Li4SrCaNb4O14 (Amm2)

This crystal was built from Li2SrNb2O7 (Cmcm) by replacing 50% of the Sr by Ca in an ordered pattern.

PBEsol: plane-wave DFT (VASP), gave the structure
HSE06@PBE: hybrid DFT (GPAW), at the PBEsol geometry
MACE-MPA-0+D3(BJ): machine-learned potential, relaxed for itself

Computing times, on virtual CPUs of a shared server
Method | k-points | One run
PBEsol (VASP) | 4×4×4 | not given
r2SCAN+rVV10 (VASP) | 4×4×4 | not given
HSE06@PBE (GPAW) | 2×2×2 | 6.9 min on 6 CPUs
MACE-MPA-0+D3(BJ) | n/a | under 1 s on 1 CPU
One run is the wall time to compute the 24-atom cell from scratch, at fixed geometry with those k-points, plus any analysis of its bands, orbitals and charges, which differs between methods.

A machine-learned potential finds that this structure, once disturbed, distorts and gains at least 5 meV per atom.

The crystal is orthorhombic, Amm2 (No. 38), with a = 5.544 Å, b = 17.987 Å, c = 5.546 Å. Its sites are Li 8f (0.250, 0.2365, 0.499); O 8f (0.254, 0.3814, 0.005), 8f (0.244, 0.0887, 0.007), 4d (0, 0.2830, 0.292), 2b (1/2, 0, 0.307), 4e (1/2, 0.2164, 0.203), 2a (0, 0, 0.675); Ca 2a (0, 0, 0.249); Sr 2b (1/2, 0, 0.744); Nb 4e (1/2, 0.1137, 0.242), 4d (0, 0.3856, 0.251). Li has 5 O at 1.98 to 2.18 Å; Ca has 5 O at 2.36 to 2.48 Å; Nb has 6 O at 1.86 to 2.10 Å.

Band gap (eV): PBEsol gives 2.00, HSE06@PBE gives 3.95
Formation energy (eV/atom): PBEsol gives −2.791, MACE-MPA-0+D3(BJ) gives −2.810
Volume per atom (Å³): PBEsol gives 11.52, MACE-MPA-0+D3(BJ) gives 11.88
Harmonic-mean electron mass (m_e): PBEsol gives 0.553

In PBEsol the gap is direct; the valence edge is mainly O p; the conduction edge is mainly Nb d.

At 0 K, MACE-MPA-0+D3(BJ) finds it unstable, with imaginary vibration at the zone centre (down to 97i cm⁻¹).